Relaxed structures: CdZn2SSe2

In CdZn2SSe2, every Zn atom was replaced by Mg, Mn or Hg. Each began in the structure of CdZn2SSe2, and the atoms and the lattice relaxed within its symmetry.

CdZn2SSe2 (Imm2), relaxed in r2SCAN (VASP):
{"group": "Imm2", "cell": {"a": 4.049, "b": 12.103, "c": 5.768}, "sites": [["Cd", "2a", 0, 0, 0.988], ["S", "2b", 0, 0.5, 0.2199], ["Se", "4d", 0, 0.1748, 0.2647], ["Zn", "4d", 0, 0.3365, 0.0063]]}

CdZn2SSe2 (Imm2), relaxed in PBEsol (VASP):
{"group": "Imm2", "cell": {"a": 4.025, "b": 12.033, "c": 5.73}, "sites": [["Cd", "2a", 0, 0, 0.0122], ["S", "2b", 0, 0.5, 0.7786], ["Se", "4d", 0, 0.1745, 0.7359], ["Zn", "4d", 0, 0.3369, 0.9937]]}

CdMg2SSe2 (Imm2), relaxed in PBEsol (VASP):
{"group": "Imm2", "cell": {"a": 4.178, "b": 12.502, "c": 5.88}, "sites": [["Cd", "2a", 0, 0, 0.0127], ["Mg", "4d", 0, 0.3385, 0.9933], ["S", "2b", 0, 0.5, 0.7598], ["Se", "4d", 0, 0.1692, 0.7454]]}

CdMn2SSe2 (Imm2), spin-polarized, not the ground state, relaxed in PBEsol (VASP):
{"group": "Imm2", "cell": {"a": 4.123, "b": 12.317, "c": 5.815}, "sites": [["Cd", "2a", 0, 0, 0.0123], ["Mn", "4d", 0, 0.3387, 0.993], ["S", "2b", 0, 0.5, 0.7685], ["Se", "4d", 0, 0.1718, 0.7416]]}

CdHg2SSe2 (Imm2), relaxed in PBEsol (VASP):
{"group": "Imm2", "cell": {"a": 4.272, "b": 12.817, "c": 6.037}, "sites": [["Cd", "2a", 0, 0, 0.0151], ["Hg", "4d", 0, 0.3391, 0.9927], ["S", "2b", 0, 0.5, 0.7439], ["Se", "4d", 0, 0.165, 0.7528]]}

CdMn2SSe2 (Imm2), held on the lattice of CdZn2SSe2, spin-polarized, relaxed in r2SCAN (VASP):
{"group": "Imm2", "cell": {"a": 4.05, "b": 12.103, "c": 5.766}, "sites": [["Cd", "2a", 0, 0, 0.0112], ["Mn", "4d", 0, 0.3388, 0.9941], ["S", "2b", 0, 0.5, 0.7649], ["Se", "4d", 0, 0.1716, 0.7429]]}

CdMn2SSe2 (Imm2), held on the lattice of CdZn2SSe2, spin-polarized, relaxed in PBEsol (VASP):
{"group": "Imm2", "cell": {"a": 4.026, "b": 12.034, "c": 5.727}, "sites": [["Cd", "2a", 0, 0, 0.0117], ["Mn", "4d", 0, 0.3388, 0.9936], ["S", "2b", 0, 0.5, 0.7686], ["Se", "4d", 0, 0.1725, 0.7413]]}
